Relaxed structures: LaRuAsO

Films of LaRuAsO with (100) faces were cut to different thicknesses. Each has the bulk's composition, and bare surfaces. Indices refer to the conventional cell of the ordered crystal (P4/nmm). The in-plane lattice was held at the bulk's, and all atoms relaxed.

LaRuAsO (P4/nmm), relaxed in r2SCAN:
{"group": "P4/nmm", "origin": 2, "cell": {"a": 4.124, "c": 8.57}, "sites": [["As", "2c", 0.25, 0.25, 0.1485], ["La", "2c", 0.25, 0.25, 0.6398], ["O", "2b", 0.25, 0.75, 0.5], ["Ru", "2a", 0.25, 0.75, 0]]}

The (100) surface of LaRuAsO (P4/nmm), 4.1 Å film, relaxed in r2SCAN:
8
Lattice="4.1243 0 0 0 8.5706 0 0 0 15.0464" pbc="T T F"
As 0 0.953 6.21
O 2.062 4.642 6.613
Ru 2.062 8.473 6.618
La 0 5.649 6.952
La 2.062 2.922 8.094
Ru 0 0.098 8.428
O 0 3.928 8.433
As 2.062 7.617 8.837

The (100) surface of LaRuAsO (P4/nmm), 4.1 Å film, relaxed in PBEsol:
8
Lattice="4.0928 0 0 0 8.4193 0 0 0 15.0464" pbc="T T F"
As 0 0.956 6.197
O 2.046 4.555 6.614
Ru 2.046 8.315 6.63
La 0 5.56 6.947
La 2.046 2.86 8.099
Ru 0 0.104 8.417
O 0 3.864 8.433
As 2.046 7.463 8.85

The (100) surface of LaRuAsO (P4/nmm), 6.1 Å film, relaxed in r2SCAN:
12
Lattice="4.1243 0 0 0 8.5706 0 0 0 17.0928" pbc="T T F"
As 0 1.175 6.46
O 2.062 4.47 6.544
Ru 2.062 0.04 6.618
La 0 5.455 6.576
La 2.062 3.069 8.546
O 0 4.256 8.546
As 2.062 7.203 8.546
Ru 0 8.561 8.546
Ru 2.062 0.04 10.475
O 2.062 4.47 10.549
La 0 5.455 10.516
As 0 1.175 10.633

The (100) surface of LaRuAsO (P4/nmm), 6.1 Å film, relaxed in PBEsol:
12
Lattice="4.0928 0 0 0 8.4193 0 0 0 17.0928" pbc="T T F"
As 0 1.191 6.466
Ru 2.046 0.035 6.65
O 2.046 4.385 6.553
La 0 5.365 6.591
La 2.046 3.001 8.546
O 0 4.185 8.546
As 2.046 7.018 8.546
Ru 0 8.412 8.546
Ru 2.046 0.035 10.443
O 2.046 4.385 10.54
La 0 5.365 10.502
As 0 1.191 10.627

The (100) surface of LaRuAsO (P4/nmm), 8.2 Å film, relaxed in r2SCAN:
16
Lattice="4.1243 0 0 0 8.5706 0 0 0 19.1392" pbc="T T F"
As 0 1.149 6.438
O 2.062 4.551 6.519
Ru 2.062 0.024 6.602
La 0 5.56 6.609
La 2.062 3.125 8.415
O 0 4.316 8.532
Ru 0 8.57 8.537
As 2.062 7.26 8.594
As 0 1.31 10.545
Ru 2.062 0.001 10.602
O 2.062 4.255 10.607
La 0 5.445 10.724
La 2.062 3.01 12.53
Ru 0 8.546 12.537
O 0 4.019 12.62
As 2.062 7.422 12.701

The (100) surface of LaRuAsO (P4/nmm), 8.2 Å film, relaxed in PBEsol:
16
Lattice="4.0928 0 0 0 8.4193 0 0 0 19.1392" pbc="T T F"
As 0 1.151 6.453
O 2.046 4.468 6.537
Ru 2.046 0.021 6.634
La 0 5.471 6.627
La 2.046 3.059 8.43
O 0 4.242 8.54
Ru 0 8.415 8.548
As 2.046 7.086 8.608
As 0 1.333 10.532
Ru 2.046 0.005 10.591
O 2.046 4.177 10.599
La 0 5.36 10.709
La 2.046 2.949 12.512
Ru 0 8.399 12.505
O 0 3.951 12.602
As 2.046 7.268 12.687
